Computed properties of Pt2LiB (P-3m1)

This crystal was modelled from Pt2AgB (P-3m1) by replacing Ag by Li.

PBEsol: plane-wave DFT (our DFT code), gave the structure
HSE06: hybrid DFT (our DFT code), relaxed for itself

Computing times, on virtual CPUs of a shared AMD EPYC server
Method | k-points | One run
PBEsol (our DFT code) | 14×14×6 | 17 s on 1 CPU
r2SCAN (our DFT code) | 14×14×6 | 18 s on 1 CPU
mBEEF (VASP) | 14×14×6 | not given
HSE06 (our DFT code) | 11×11×5 | 37 s on 2 CPUs
HSE12s (our DFT code) | 11×11×5 | 31 s on 2 CPUs
One run is the wall time to compute the 4-atom cell from scratch, at fixed geometry with those k-points, plus any analysis of its bands, orbitals and charges, which differs between methods.

A machine-learned potential finds that this structure, once disturbed, distorts and gains at least 7 meV per atom. The plasma energy is the unscreened one, from the bands' slopes on the Fermi surface, which was sampled on a fine grid of its own, and not on the k-mesh. It is not the plasmon's energy, which is shifted by transitions between bands. Among metals that have been measured, Drude fits to optical data mostly come within 10% of such values for simple and noble metals. They are up to about 40% lower for transition metals and their compounds, and lower still for strongly correlated ones. The mean over directions is a root mean square. Spin-orbit coupling can matter with Pt: in tests on metals with 5d elements, it lowered the plasma energy by 5% typically and 17% at most. The product ρλ of resistivity and mean free path follows from the Fermi surface alone, which was sampled on a fine grid of its own, and not on the k-mesh. It assumes one mean free path λ for all electrons, and gives neither ρ nor λ by itself. The smaller it is, the less resistivity a thin film's or wire's surfaces add. As a guide to real films it is rough: among metals that have been measured, fits to resistivity against thickness match it for some, and are larger for most, at times tenfold. The mean over directions is a harmonic one, and can be far from the value in any one direction: here the values in the basal plane and along c differ by a factor of up to 2.0. Spin-orbit coupling can matter with Pt: in tests on W and Pt, it raised ρλ by 10 to 25%. HSE06 tends to make a metal's bands too wide and its moments too large, so a GGA is often nearer to measurement.

The crystal is trigonal (P-3m1). Its primitive cell in POSCAR format:
Pt2LiB
1.0
3.0073 0 0
-1.5037 2.6044 0
0 0 6.7976
B Li Pt
1 1 2
Direct
0 0 0.5
0 0 0
0.3333 0.6667 0.3152
0.6667 0.3333 0.6848

At 0 K, PBEsol finds it unstable against strain, though HSE06 finds no imaginary vibration at the zone centre.

Property | PBEsol | HSE06
Formation energy (eV/atom) | −0.278 | −0.392
Volume per atom (Å³) | 13.31 | 13.51
Drude plasma energy (mean over directions), in eV | 4.88 | n/a
Resistivity times mean free path, ρλ (mean over directions), in 10⁻¹⁶ Ω m² | 16.5 | n/a

It has no band gap in PBEsol, and the states at the Fermi level are mainly Pt d and B p. It has none in HSE06 or HSE12s either. The machine-learned potential SevenNet-0 has no result, as it relaxes the crystal to another structure.